Relaxed structures: La2GaFeO6

In La2GaFeO6, every Ga atom was replaced by Mn, Co or In. Each began in the structure of La2GaFeO6, and the atoms and the lattice relaxed within its symmetry.

La2GaFeO6 (R-3), spin-polarized, not the ground state, relaxed in r2SCAN:
{"group": "R-3", "cell": {"a": 5.568, "c": 13.401}, "sites": [["Fe", "3a", 0, 0, 0], ["Ga", "3b", 0, 0, 0.5], ["La", "6c", 0, 0, 0.2504], ["O", "18f", 0.0033, 0.435, 0.2496]]}

La2GaFeO6 (R-3), spin-polarized, not the ground state, relaxed in r2SCAN+rVV10:
{"group": "R-3", "cell": {"a": 5.552, "c": 13.352}, "sites": [["Fe", "3a", 0, 0, 0], ["Ga", "3b", 0, 0, 0.5], ["La", "6c", 0, 0, 0.2504], ["O", "18f", 0.0033, 0.4361, 0.2496]]}

La2GaFeO6 (R-3), spin-polarized, not the ground state, relaxed in HISS:
{"group": "R-3", "cell": {"a": 5.538, "c": 13.327}, "sites": [["Fe", "3a", 0, 0, 0], ["Ga", "3b", 0, 0, 0.5], ["La", "6c", 0, 0, 0.2505], ["O", "18f", 0.0031, 0.4362, 0.2496]]}

La2MnFeO6 (R-3), spin-polarized, unstable to distortion according to a learned potential, relaxed in r2SCAN+rVV10:
{"group": "R-3", "cell": {"a": 5.548, "c": 13.083}, "sites": [["Fe", "3a", 0, 0, 0], ["La", "6c", 0, 0, 0.2491], ["Mn", "3b", 0, 0, 0.5], ["O", "18f", 0.0122, 0.4466, 0.249]]}

La2MnFeO6 (R-3), spin-polarized, unstable to distortion according to a learned potential, relaxed in HSE06:
{"group": "R-3", "cell": {"a": 5.593, "c": 13.06}, "sites": [["Fe", "3a", 0, 0, 0], ["La", "6c", 0, 0, 0.2498], ["Mn", "3b", 0, 0, 0.5], ["O", "18f", 0.02, 0.4415, 0.2489]]}

La2MnFeO6 (R-3), spin-polarized, unstable to distortion according to a learned potential, relaxed in HISS:
{"group": "R-3", "cell": {"a": 5.579, "c": 13.055}, "sites": [["Fe", "3a", 0, 0, 0], ["La", "6c", 0, 0, 0.2499], ["Mn", "3b", 0, 0, 0.5], ["O", "18f", 0.0212, 0.4436, 0.2485]]}

La2FeCoO6 (R-3), spin-polarized, relaxed in HISS:
{"group": "R-3", "cell": {"a": 5.46, "c": 13.147}, "sites": [["Co", "3b", 0, 0, 0.5], ["Fe", "3a", 0, 0, 0], ["La", "6c", 0, 0, 0.2508], ["O", "18f", 0.0074, 0.4488, 0.2487]]}

La2InFeO6 (R-3), spin-polarized, not the ground state, relaxed in r2SCAN:
{"group": "R-3", "cell": {"a": 5.759, "c": 13.705}, "sites": [["Fe", "3a", 0, 0, 0], ["In", "3b", 0, 0, 0.5], ["La", "6c", 0, 0, 0.2464], ["O", "18f", 0.0146, 0.5962, 0.7492]]}

La2InFeO6 (R-3), spin-polarized, not the ground state, relaxed in r2SCAN+rVV10:
{"group": "R-3", "cell": {"a": 5.744, "c": 13.641}, "sites": [["Fe", "3a", 0, 0, 0], ["In", "3b", 0, 0, 0.5], ["La", "6c", 0, 0, 0.2468], ["O", "18f", 0.0144, 0.5953, 0.7491]]}

La2InFeO6 (R-3), spin-polarized, not the ground state, relaxed in HISS:
{"group": "R-3", "cell": {"a": 5.724, "c": 13.634}, "sites": [["Fe", "3a", 0, 0, 0], ["In", "3b", 0, 0, 0.5], ["La", "6c", 0, 0, 0.2464], ["O", "18f", 0.0139, 0.5944, 0.7493]]}

La2InFeO6 (R-3), held on the lattice of La2GaFeO6, spin-polarized, relaxed in r2SCAN:
{"group": "R-3", "cell": {"a": 5.568, "c": 13.399}, "sites": [["Fe", "3a", 0, 0, 0], ["In", "3b", 0, 0, 0.5], ["La", "6c", 0, 0, 0.2488], ["O", "18f", 0.013, 0.5901, 0.7483]]}

La2InFeO6 (R-3), held on the lattice of La2GaFeO6, spin-polarized, relaxed in PBEsol (doubtful):
{"group": "R-3", "cell": {"a": 5.554, "c": 13.299}, "sites": [["Fe", "3a", 0, 0, 0], ["In", "3b", 0, 0, 0.5], ["La", "6c", 0, 0, 0.2466], ["O", "18f", 0.0216, 0.5888, 0.7474]]}

La2InFeO6 (R-3), held on the lattice of La2GaFeO6, spin-polarized, relaxed in r2SCAN+rVV10:
{"group": "R-3", "cell": {"a": 5.552, "c": 13.353}, "sites": [["Fe", "3a", 0, 0, 0], ["In", "3b", 0, 0, 0.5], ["La", "6c", 0, 0, 0.2489], ["O", "18f", 0.0129, 0.5895, 0.7482]]}

La2InFeO6 (R-3), held on the lattice of La2GaFeO6, spin-polarized, relaxed in HSE06:
{"group": "R-3", "cell": {"a": 5.559, "c": 13.373}, "sites": [["Fe", "3a", 0, 0, 0], ["In", "3b", 0, 0, 0.5], ["La", "6c", 0, 0, 0.2485], ["O", "18f", 0.013, 0.5914, 0.7484]]}

La2InFeO6 (R-3), held on the lattice of La2GaFeO6, spin-polarized, relaxed in HISS:
{"group": "R-3", "cell": {"a": 5.538, "c": 13.328}, "sites": [["Fe", "3a", 0, 0, 0], ["In", "3b", 0, 0, 0.5], ["La", "6c", 0, 0, 0.2488], ["O", "18f", 0.0123, 0.5887, 0.7484]]}
